Relaxed structures: Hg4SSe3

In Hg4SSe3, one Se atom in 12 (site 1 of 2) was replaced by P or As. All runs used one cell of 32 atoms, in which the atoms and the lattice relaxed.

Hg4SSe3 (Pmm2), relaxed in r2SCAN+D4 (our DFT code):
{"group": "Pmm2", "cell": {"a": 4.297, "b": 8.615, "c": 6.116}, "sites": [["Hg", "1c", 0.5, 0, 0.4911], ["Hg", "1d", 0.5, 0.5, 0.5202], ["Hg", "2g", 0, 0.2565, 0.9936], ["S", "1b", 0, 0.5, 0.7505], ["Se", "1a", 0, 0, 0.75], ["Se", "2h", 0.5, 0.256, 0.2505]]}

Hg4SSe3 (Pmm2), relaxed in LDA (CP2K):
{"group": "Pmm2", "cell": {"a": 4.244, "b": 8.508, "c": 6.039}, "sites": [["Hg", "1c", 0.5, 0, 0.4924], ["Hg", "1d", 0.5, 0.5, 0.519], ["Hg", "2g", 0, 0.2571, 0.9936], ["S", "1b", 0, 0.5, 0.75], ["Se", "1a", 0, 0, 0.7506], ["Se", "2h", 0.5, 0.2557, 0.2505]]}

P substituting for Se (site 1 of 2) in Hg4SSe3 (Pmm2), 1 in 12, relaxed in r2SCAN (our DFT code):
32
Lattice="8.5877 0.0049 6.1291 -8.5877 0.0049 6.1291 0 -8.5938 6.1221" pbc="T T T"
Hg -2.147 -0.155 2.904
Hg 2.121 -0.015 2.993
S -0.026 -4.31 4.594
Se 4.264 -0.035 4.605
Hg -0.024 -6.417 6.077
Hg -4.29 -2.194 6.057
Hg -0.004 -2.194 6.057
Hg 4.471 -2.23 6.199
Se -6.453 -2.196 7.624
Se 2.159 -2.196 7.624
Se -2.147 -6.407 7.688
Se 2.14 -6.385 7.658
Se -2.147 -2.183 7.663
P 6.441 -2.179 7.661
Hg 2.172 -0.01 9.122
Hg 6.441 -4.095 9.203
Hg -2.147 0.007 9.196
Hg -6.462 -4.265 9.318
Hg -2.147 -4.287 9.328
Hg 2.168 -4.265 9.318
Se -4.266 -8.565 10.708
Se -0.028 -8.565 10.708
S -4.307 -4.274 10.727
S 0.013 -4.274 10.727
S 4.32 -4.305 10.723
Se 0.03 -0.03 10.734
Hg -4.273 -6.367 12.235
Hg -0.021 -6.367 12.235
Hg 4.318 -6.412 12.206
Hg -0.177 -2.225 12.328
Se -2.147 -6.378 13.832
Se 2.153 -6.38 13.787

P substituting for Se (site 1 of 2) in Hg4SSe3 (Pmm2), 1 in 12, relaxed in PBEsol (our DFT code):
32
Lattice="8.5145 0.0056 6.0752 -8.5145 0.0056 6.0752 0 -8.5242 6.0672" pbc="T T T"
Hg -2.129 -0.15 2.882
Hg 2.107 -0.016 2.979
S -0.023 -4.272 4.548
Se 4.232 -0.031 4.569
Hg -0.022 -6.354 6.023
Hg -4.254 -2.181 6.005
Hg -0.003 -2.181 6.005
Hg 4.423 -2.21 6.137
Se -2.129 -6.356 7.62
Se 2.123 -6.337 7.591
Se -6.399 -2.174 7.558
Se -2.129 -2.166 7.595
Se 2.142 -2.174 7.558
P 6.386 -2.165 7.593
Hg 6.386 -4.076 9.126
Hg -2.129 0.008 9.109
Hg 2.15 -0.01 9.054
Hg -2.129 -4.254 9.246
Hg -6.402 -4.233 9.229
Hg 2.145 -4.233 9.229
Se -4.227 -8.497 10.614
Se -0.03 -8.497 10.614
S 4.281 -4.267 10.624
S -4.27 -4.237 10.633
S 0.013 -4.237 10.633
Se 0.025 -0.025 10.645
Hg -4.238 -6.312 12.121
Hg -0.02 -6.312 12.121
Hg 4.279 -6.348 12.098
Hg -0.166 -2.204 12.212
Se -2.129 -6.325 13.708
Se 2.134 -6.332 13.666

P substituting for Se (site 1 of 2) in Hg4SSe3 (Pmm2), 1 in 12, relaxed in r2SCAN+D4 (our DFT code):
32
Lattice="8.5521 0.006 6.1049 -8.5521 0.006 6.1049 0 -8.5595 6.0964" pbc="T T T"
Hg -2.138 -0.148 2.886
Hg 2.11 -0.014 2.979
S -0.027 -4.296 4.576
Se 4.243 -0.039 4.587
Hg -4.269 -2.185 6.03
Hg -0.007 -2.185 6.03
Hg -0.024 -6.398 6.051
Hg 4.451 -2.225 6.173
Se 2.131 -6.356 7.627
Se -6.425 -2.186 7.591
Se -2.138 -2.172 7.633
Se 2.149 -2.186 7.591
P 6.414 -2.169 7.631
Se -2.138 -6.375 7.658
Hg 2.166 -0.008 9.084
Hg 6.414 -4.075 9.171
Hg -2.138 -4.264 9.296
Hg -6.439 -4.244 9.281
Hg 2.163 -4.244 9.281
Se -4.246 -8.529 10.664
Se -0.03 -8.529 10.664
S -4.292 -4.257 10.683
S 0.016 -4.257 10.683
S 4.303 -4.29 10.681
Se 0.033 -0.033 10.692
Hg 4.3 -6.392 12.156
Hg -4.254 -6.341 12.187
Hg -0.022 -6.341 12.187
Hg -0.175 -2.219 12.278
Se 2.145 -6.35 13.732
Se -2.138 -6.348 13.781
Hg -2.138 -8.549 15.257

P substituting for Se (site 1 of 2) in Hg4SSe3 (Pmm2), 1 in 12, relaxed in LDA (CP2K):
32
Lattice="8.4459 0.005 6.0282 -8.4459 0.005 6.0282 0 -8.4536 6.0211" pbc="T T T"
Hg -2.111 -0.143 2.869
Hg 2.091 -0.015 2.956
S -0.025 -4.238 4.512
Se 4.198 -0.032 4.534
Hg -0.021 -6.302 5.978
Hg -4.221 -2.165 5.961
Hg -0.002 -2.165 5.961
Hg 4.383 -2.189 6.085
Se 2.106 -6.284 7.532
Se -6.35 -2.158 7.499
Se -2.111 -2.15 7.536
Se 2.127 -2.158 7.499
P 6.334 -2.146 7.536
Se -2.111 -6.305 7.562
Hg -2.111 0.007 9.036
Hg 2.132 -0.01 8.984
Hg 6.334 -4.048 9.06
Hg -6.35 -4.199 9.157
Hg -2.111 -4.221 9.172
Hg 2.127 -4.199 9.157
Se -4.194 -8.428 10.534
Se -0.029 -8.428 10.534
S 4.248 -4.233 10.541
S -4.235 -4.202 10.552
S 0.012 -4.202 10.552
Se 0.025 -0.027 10.562
Hg -4.203 -6.262 12.028
Hg -0.02 -6.262 12.028
Hg 4.244 -6.297 12.007
Hg -0.16 -2.184 12.114
Se -2.111 -6.269 13.604
Se 2.117 -6.279 13.56

As substituting for Se (site 1 of 2) in Hg4SSe3 (Pmm2), 1 in 12, relaxed in r2SCAN (our DFT code):
32
Lattice="8.6081 0.0043 6.1514 -8.6081 0.0043 6.1514 0 -8.6113 6.1454" pbc="T T T"
Hg -2.152 -0.087 2.982
Hg 2.12 -0.015 3
S -0.009 -4.324 4.631
Se 4.274 -0.017 4.602
Hg -0.016 -6.439 6.112
Hg -4.299 -2.201 6.091
Hg -0.005 -2.201 6.091
Hg 4.418 -2.231 6.156
Se -2.152 -6.409 7.707
Se 2.149 -6.402 7.687
Se -6.462 -2.203 7.661
Se -2.152 -2.186 7.691
Se 2.158 -2.203 7.661
As 6.456 -2.184 7.691
Hg 2.184 -0.011 9.151
Hg -6.488 -4.283 9.343
Hg 2.183 -4.283 9.343
Hg 6.456 -4.167 9.304
Hg -2.152 -4.292 9.355
S -4.321 -4.301 10.745
S 0.017 -4.301 10.745
Se -4.295 -8.583 10.768
Se -0.009 -8.583 10.768
S 4.313 -4.319 10.783
Se 0.03 -0.013 10.753
Hg -4.287 -6.371 12.282
Hg -0.017 -6.371 12.282
Hg 4.32 -6.434 12.263
Hg -0.114 -2.227 12.307
Se 2.155 -6.398 13.838
Se -2.152 -6.392 13.871
Hg -2.152 -8.6 15.361

As substituting for Se (site 1 of 2) in Hg4SSe3 (Pmm2), 1 in 12, relaxed in PBEsol (our DFT code):
32
Lattice="8.5341 0.0043 6.1003 -8.5341 0.0043 6.1003 0 -8.5396 6.0941" pbc="T T T"
Hg -2.134 -0.081 2.961
Hg 2.107 -0.014 2.988
S -0.006 -4.285 4.588
Se 4.243 -0.013 4.568
Hg -4.264 -2.188 6.042
Hg -0.003 -2.188 6.042
Hg -0.015 -6.373 6.06
Hg 4.368 -2.212 6.098
Se -2.134 -6.356 7.642
Se 2.132 -6.353 7.622
Se -6.408 -2.18 7.6
Se -2.134 -2.17 7.626
Se 2.141 -2.18 7.6
As 6.401 -2.17 7.625
Hg 2.16 -0.01 9.088
Hg 6.401 -4.147 9.234
Hg -6.426 -4.251 9.259
Hg -2.134 -4.259 9.278
Hg 2.159 -4.251 9.259
Se -4.257 -8.514 10.679
Se -0.01 -8.514 10.679
S -4.283 -4.264 10.657
S 0.016 -4.264 10.657
S 4.273 -4.28 10.688
Se 0.024 -0.009 10.669
Hg 4.282 -6.368 12.161
Hg -4.25 -6.318 12.175
Hg -0.017 -6.318 12.175
Hg -0.101 -2.207 12.198
Se 2.135 -6.349 13.723
Se -2.134 -6.338 13.754
Hg -2.134 -8.53 15.227

As substituting for Se (site 1 of 2) in Hg4SSe3 (Pmm2), 1 in 12, relaxed in r2SCAN+D4 (our DFT code):
32
Lattice="8.5717 0.0047 6.1293 -8.5717 0.0047 6.1293 0 -8.5748 6.1226" pbc="T T T"
Hg -2.143 -0.084 2.968
Hg 2.108 -0.014 2.987
S -0.01 -4.308 4.616
Se 4.254 -0.02 4.584
Hg -0.017 -6.417 6.09
Hg -4.28 -2.192 6.067
Hg -0.006 -2.192 6.067
Hg 4.398 -2.224 6.132
Se -6.435 -2.193 7.631
Se 2.149 -2.193 7.631
Se -2.143 -6.377 7.68
Se 2.14 -6.373 7.658
Se -2.143 -2.176 7.663
As 6.429 -2.175 7.662
Hg 2.178 -0.01 9.117
Hg -6.464 -4.263 9.309
Hg -2.143 -4.27 9.326
Hg 2.178 -4.263 9.309
Hg 6.429 -4.146 9.276
Se -4.275 -8.545 10.729
Se -0.011 -8.545 10.729
S -4.305 -4.282 10.705
S 0.019 -4.282 10.705
S 4.295 -4.303 10.745
Se 0.032 -0.015 10.714
Hg 4.303 -6.412 12.219
Hg -4.267 -6.343 12.239
Hg -0.019 -6.343 12.239
Hg -0.112 -2.219 12.261
Se -2.143 -6.361 13.825
Se 2.146 -6.368 13.787
Hg -2.143 -8.563 15.304

As substituting for Se (site 1 of 2) in Hg4SSe3 (Pmm2), 1 in 12, relaxed in LDA (CP2K):
32
Lattice="8.4669 0.0039 6.0525 -8.4669 0.0039 6.0525 0 -8.4706 6.047" pbc="T T T"
Hg -2.117 -0.077 2.943
Hg 2.089 -0.014 2.965
Se 4.208 -0.014 4.532
S -0.007 -4.252 4.552
Hg -0.014 -6.323 6.015
Hg -4.23 -2.171 5.995
Hg -0.004 -2.171 5.995
Hg 4.329 -2.193 6.048
Se -6.357 -2.164 7.538
Se 2.124 -2.164 7.538
Se -2.117 -6.305 7.584
Se 2.115 -6.301 7.563
Se -2.117 -2.154 7.566
As 6.35 -2.154 7.566
Hg 2.144 -0.01 9.017
Hg -6.376 -4.217 9.184
Hg -2.117 -4.224 9.204
Hg 2.142 -4.217 9.184
Hg 6.35 -4.121 9.165
Se -4.223 -8.445 10.597
Se -0.011 -8.445 10.597
S -4.251 -4.229 10.573
S 0.017 -4.229 10.573
S 4.24 -4.248 10.604
Se 0.025 -0.01 10.585
Hg -4.217 -6.266 12.081
Hg -0.017 -6.266 12.081
Hg 4.248 -6.319 12.068
Hg -0.095 -2.189 12.1
Se -2.117 -6.286 13.649
Se 2.118 -6.297 13.615
Hg -2.117 -8.462 15.109
